Tetragonal Zr2TiZn from first principles

Zr2TiZn was derived from Zr2TiAu (P42/mmc) by replacing Au by Zn.

Method
Structure relaxed by r2SCAN in our DFT code. Also run on that structure: the hybrid HSE06 (our DFT code). Relaxed separately: PBEsol (our DFT code).

Computing times, on virtual CPUs of a shared AMD EPYC server
Method | k-points | One run
r2SCAN (our DFT code) | 7×7×7 | 52 s on 1 CPU
PBEsol (our DFT code) | 7×7×7 | 34 s on 1 CPU
MS-B86bl (VASP) | 7×7×7 | not given
r2SCAN+SOC (our DFT code) | 7×7×7 | 1.7 min on 1 CPU
HSE06 (our DFT code) | 6×6×6 | 69 s on 4 CPUs
PBEsol+DMFT (w2dynamics) | 6×6×6 | not given
One run is the wall time to compute the 8-atom cell from scratch, at fixed geometry with those k-points, plus any analysis of its bands, orbitals and charges, which differs between methods. DMFT's k-points and times are for primitive cells, which can have fewer atoms, and one run covers its bands and all the iterations of its loop.

The resistivity is only the part that phonons cause in a perfect, ordered crystal, by the Boltzmann equation with harmonic phonons and no thermal expansion. In tests, half of 74 compounds measured 1.1 to 2 times r2SCAN's value, or 1.2 to 2.1 times PBEsol's, in part from their defects. A quarter measured more, carbides often several times as much, and a few about a third less than was computed. The mean over directions is the inverse of the mean conductivity, and is near a polycrystal's value. HSE06 tends to make a metal's bands too wide and its moments too large, so a GGA is often nearer to measurement. The density of states is a broadened average over interpolated bands, and can be 20% or more from the value at the Fermi level itself.

Structure
The crystal is tetragonal (P42/mmc). Its primitive cell in POSCAR format:
Zr2TiZn
1.0
5.371 0 0
0 5.371 0
0 0 5.3166
Ti Zr Zn
2 4 2
Direct
0.5 0.5 0.25
0.5 0.5 0.75
0.254 0 0
0.746 0 0
0 0.254 0.5
0 0.746 0.5
0 0.5 0
0.5 0 0.5

Stability
At 0 K, r2SCAN finds no imaginary vibration in a supercell of 64 atoms.

Properties
Property | r2SCAN | HSE06 | PBEsol
Formation energy (eV/atom) | −0.081 | n/a | −0.099
Volume per atom (Å³) | 19.17 | n/a | 18.52
Resistivity from phonons at 300 K (mean over directions), in μΩ cm | 53.4 | n/a | 44.9
Bulk modulus (GPa) | n/a | n/a | 108
Density of states at E_F (states/eV per atom) | 0.95 | 0.72 | 0.97

It has no band gap in r2SCAN, and the states at the Fermi level are mainly Zr d and Ti d. It has none in HSE06 either. Dynamical mean-field theory (PBEsol+DMFT in w2dynamics; U = 3.7 eV and J = 0.57 eV on Ti d) describes the paramagnet at 600 K. Such results depend on U and J. The paramagnet is a Fermi liquid. It has a mass enhancement of 1.1 and no large unscreened d moment.